Monoclinic La2FeCoO6 from first principles

This crystal was built from La2FeCoO6 (P-1; itself made from LaCoO3 by substitution) by rearranging the Fe and Co atoms into a pattern of space group C2/c.

PBEsol: plane-wave DFT (VASP), gave the structure
PET-OMat-S: machine-learned potential, relaxed for itself
LAK: meta-GGA DFT (VASP), at the PBEsol geometry

Computing times, on virtual CPUs of a shared server
Method | k-points | One run
PBEsol (VASP) | 6×6×5 | 8.8 min on 16 CPUs
LAK (VASP) | 6×6×5 | 99 min on 16 CPUs
PET-OMat-S | n/a | under 1 s on 1 CPU
One run is the wall time to compute the 20-atom cell from scratch, at fixed geometry with those k-points, plus any analysis of its bands, orbitals and charges, which differs between methods.

The density of states is a broadened average over interpolated bands, and can be 20% or more from the value at the Fermi level itself. PBEsol often misses the gap of magnetic compounds like this one. The spins were started parallel, and another order may lie lower.

{"space_group": "C2/c (No. 15)", "abc_angstrom": [7.646, 7.594, 7.635], "angles": [90, 90.84, 90], "sites": [["O", "4e", 0, 0.469, 0.25], ["O", "4e", 0, 0.0458, 0.25], ["O", "8f", 0.2479, 0.0279, 0.5001], ["O", "8f", 0.4741, 0.2525, 0.0353], ["Fe", "4b", 0, 0.5, 0], ["Co", "4a", 0, 0, 0], ["La", "8f", 0.2484, 0.2505, 0.2518]]}

Formation energy (eV/atom): PBEsol gives −2.452
Spin moment per atom (μB): PBEsol gives 0.44, LAK gives 0.50
Volume per atom (Å³): PBEsol gives 11.08, PET-OMat-S gives 11.86
Bulk modulus (GPa): PET-OMat-S gives 141
Density of states within 0.4 eV of E_F (states/eV per atom): PBEsol gives 0.51

It has no band gap in PBEsol, and the states at the Fermi level are mainly Fe d and Co d.

A sample of this composition has been made, with a cell that fits R-3c (Haripriya et al., 2019).

At 0 K, PET-OMat-S finds it unstable, with imaginary vibration in a supercell of 80 atoms (down to 64i cm⁻¹). In PBEsol another ordering, of space group P-1, lies 13 meV/atom lower.